Relaxed structures: TiWSi4

One point defect at a time was put into TiWSi4: Si vacancy (next to 5 Si, 3 Ti and 2 W); W vacancy. The perfect cell has 36 atoms. Its lattice was held, and the atoms relaxed.

TiWSi4 (F222), relaxed in r2SCAN (VASP):
{"group": "F222", "cell": {"a": 4.658, "b": 8.278, "c": 8.514}, "sites": [["Si", "8f", 0, 0.1501, 0], ["Si", "8i", 0.25, 0.0921, 0.25], ["Ti", "4b", 0, 0, 0.5], ["W", "4d", 0.25, 0.25, 0.75]]}

A neutral Si vacancy (next to 5 Si, 3 Ti and 2 W) in TiWSi4 (F222), 36-atom cell, relaxed in r2SCAN (VASP):
35
Lattice="6.9866 0 4.2569 -6.9866 0 4.2569 0 -8.278 0" pbc="T T T"
W -1.164 -6.224 2.128
W 3.493 -6.201 2.143
Si -3.486 -4.91 2.132
Si 1.157 -4.91 2.125
Si -1.164 -3.384 2.128
Si 3.468 -3.355 2.148
W 1.135 -2.069 2.051
Si -1.164 -0.767 2.128
Si 1.167 -7.589 2.156
W -3.464 -2.069 2.205
Si 3.392 -0.762 2.225
Ti 4.695 -8.272 4.248
Si -6.974 -7.031 4.25
Si 0.095 -2.798 4.249
Ti -0.037 -8.272 4.266
Si 2.329 -7.186 4.257
Si -2.341 -7.031 4.264
Si -4.658 -5.382 4.257
Si -0.006 -5.367 4.254
Si 4.664 -5.367 4.26
Ti 2.329 -4.193 4.257
Ti -2.33 -4.11 4.259
Si -4.658 -2.867 4.257
Si 4.563 -2.798 4.265
Si -2.349 -1.239 4.301
Ti -4.658 -0.003 4.257
Si 1.266 -0.762 6.288
Si 3.491 -7.589 6.357
Si -1.164 -7.526 6.385
W 1.164 -6.201 6.371
Si -1.164 -4.878 6.385
Si 1.19 -3.355 6.366
W -1.164 -2.077 6.385
Ti 0.001 -4.11 8.512
Si 0.02 -1.239 8.469

A neutral Si vacancy (next to 5 Si, 3 Ti and 2 W) in TiWSi4 (F222), 36-atom cell, relaxed in PBE (Quantum ESPRESSO):
35
Lattice="7.0306 0 4.2817 -7.0306 0 4.2817 0 -8.3055 0" pbc="T T T"
W -1.172 -6.243 2.141
Si -3.508 -4.918 2.144
Si 1.165 -4.918 2.138
Si -1.172 -3.399 2.141
W 1.144 -2.076 2.067
Si -1.172 -0.766 2.141
Si 1.172 -7.614 2.166
W 3.515 -6.222 2.155
Si 3.492 -3.378 2.159
W -3.487 -2.076 2.215
Si 3.411 -0.766 2.248
Ti -0.038 -8.297 4.289
Ti 4.725 -8.297 4.274
Si 2.344 -7.206 4.282
Si -2.355 -7.048 4.29
Si -4.687 -5.408 4.282
Si -0.004 -5.393 4.279
Si 4.691 -5.393 4.284
Ti 2.344 -4.206 4.282
Ti -2.344 -4.126 4.284
Si -4.687 -2.872 4.282
Si 0.099 -2.796 4.276
Si 4.588 -2.796 4.287
Si -2.366 -1.249 4.328
Ti -4.687 -0.001 4.282
Si 1.276 -0.766 6.316
Si -1.172 -7.562 6.423
Si 3.515 -7.614 6.397
W 1.172 -6.222 6.409
Si -1.172 -4.889 6.423
Si 1.195 -3.378 6.405
W -1.172 -2.086 6.423
Si 0.022 -1.249 8.517
Si 0.011 -7.048 8.555
Ti 0 -4.126 8.562

A neutral W vacancy in TiWSi4 (F222), 36-atom cell, relaxed in r2SCAN (VASP):
{"group": "C222", "cell": {"a": 8.514, "b": 13.973, "c": 8.278}, "sites": [["Si", "4i", 0, 0, 0.3394], ["Si", "4j", 0, 0.5, 0.1591], ["Si", "4k", 0.25, 0.25, 0.5984], ["Si", "4k", 0.25, 0.25, 0.9003], ["Si", "8l", 0.0002, 0.1666, 0.8386], ["Si", "8l", 0.0008, 0.3358, 0.6631], ["Si", "8l", 0.242, 0.4226, 0.4208], ["Si", "8l", 0.2488, 0.4167, 0.1009], ["Ti", "4k", 0.25, 0.25, 0.2545], ["Ti", "8l", 0.2496, 0.0844, 0.7507], ["W", "2a", 0, 0, 0], ["W", "4g", 0, 0.3318, 0], ["W", "4h", 0, 0.167, 0.5]]}

A neutral W vacancy in TiWSi4 (F222), 36-atom cell, relaxed in PBE (Quantum ESPRESSO):
{"group": "C222", "cell": {"a": 8.563, "b": 14.061, "c": 8.306}, "sites": [["Si", "4i", 0, 0, 0.339], ["Si", "4j", 0, 0.5, 0.1606], ["Si", "4k", 0.25, 0.25, 0.5975], ["Si", "4k", 0.25, 0.25, 0.9012], ["Si", "8l", 0, 0.1666, 0.8377], ["Si", "8l", 0.0008, 0.3359, 0.6628], ["Si", "8l", 0.2415, 0.4227, 0.4209], ["Si", "8l", 0.2488, 0.4166, 0.0999], ["Ti", "4k", 0.25, 0.25, 0.254], ["Ti", "8l", 0.2495, 0.0843, 0.7506], ["W", "2a", 0, 0, 0], ["W", "4g", 0, 0.3318, 0], ["W", "4h", 0, 0.167, 0.5]]}
